Relaxed structures: Ca3YNP2

In Ca3YNP2, every Y atom was replaced by Gd or Lu. Each began in the structure of Ca3YNP2, and the atoms and the lattice relaxed within its symmetry.

Ca3YNP2 (Immm), relaxed in PBEsol (VASP):
{"group": "Immm", "cell": {"a": 4.52, "b": 4.564, "c": 14.704}, "sites": [["Ca", "2a", 0, 0, 0], ["Ca", "4j", 0, 0.5, 0.3286], ["N", "2b", 0, 0.5, 0.5], ["P", "4j", 0, 0.5, 0.1337], ["Y", "2c", 0, 0, 0.5]]}

Ca3YNP2 (Immm), relaxed in optPBE-vdW (VASP):
{"group": "Immm", "cell": {"a": 4.573, "b": 4.611, "c": 14.887}, "sites": [["Ca", "2a", 0, 0, 0], ["Ca", "4j", 0, 0.5, 0.3284], ["N", "2b", 0, 0.5, 0.5], ["P", "4j", 0, 0.5, 0.1344], ["Y", "2c", 0, 0, 0.5]]}

Ca3YNP2 (Immm), relaxed in AM05 (SIESTA):
{"group": "Immm", "cell": {"a": 4.524, "b": 4.577, "c": 14.741}, "sites": [["Ca", "2a", 0, 0, 0], ["Ca", "4j", 0, 0.5, 0.329], ["N", "2b", 0, 0.5, 0.5], ["P", "4j", 0, 0.5, 0.1337], ["Y", "2c", 0, 0, 0.5]]}

Ca3GdNP2 (Immm), spin-polarized, relaxed in optPBE-vdW (VASP):
{"group": "Immm", "cell": {"a": 4.593, "b": 4.65, "c": 14.915}, "sites": [["Ca", "2a", 0, 0, 0], ["Ca", "4j", 0, 0.5, 0.3278], ["Gd", "2c", 0, 0, 0.5], ["N", "2b", 0, 0.5, 0.5], ["P", "4j", 0, 0.5, 0.1348]]}

Ca3GdNP2 (Immm), spin-polarized, relaxed in r2SCAN (VASP):
{"group": "Immm", "cell": {"a": 4.58, "b": 4.639, "c": 14.882}, "sites": [["Ca", "2a", 0, 0, 0], ["Ca", "4j", 0, 0.5, 0.3281], ["Gd", "2c", 0, 0, 0.5], ["N", "2b", 0, 0.5, 0.5], ["P", "4j", 0, 0.5, 0.1344]]}

Ca3LuNP2 (Immm), relaxed in PBEsol (VASP):
{"group": "Immm", "cell": {"a": 4.487, "b": 4.491, "c": 14.66}, "sites": [["Ca", "2a", 0, 0, 0], ["Ca", "4j", 0, 0.5, 0.1709], ["Lu", "2c", 0, 0, 0.5], ["N", "2d", 0, 0.5, 0], ["P", "4j", 0, 0.5, 0.3673]]}

Ca3LuNP2 (Immm), relaxed in AM05 (SIESTA):
{"group": "Immm", "cell": {"a": 4.492, "b": 4.493, "c": 14.692}, "sites": [["Ca", "2a", 0, 0, 0], ["Ca", "4j", 0, 0.5, 0.1704], ["Lu", "2c", 0, 0, 0.5], ["N", "2d", 0, 0.5, 0], ["P", "4j", 0, 0.5, 0.3673]]}
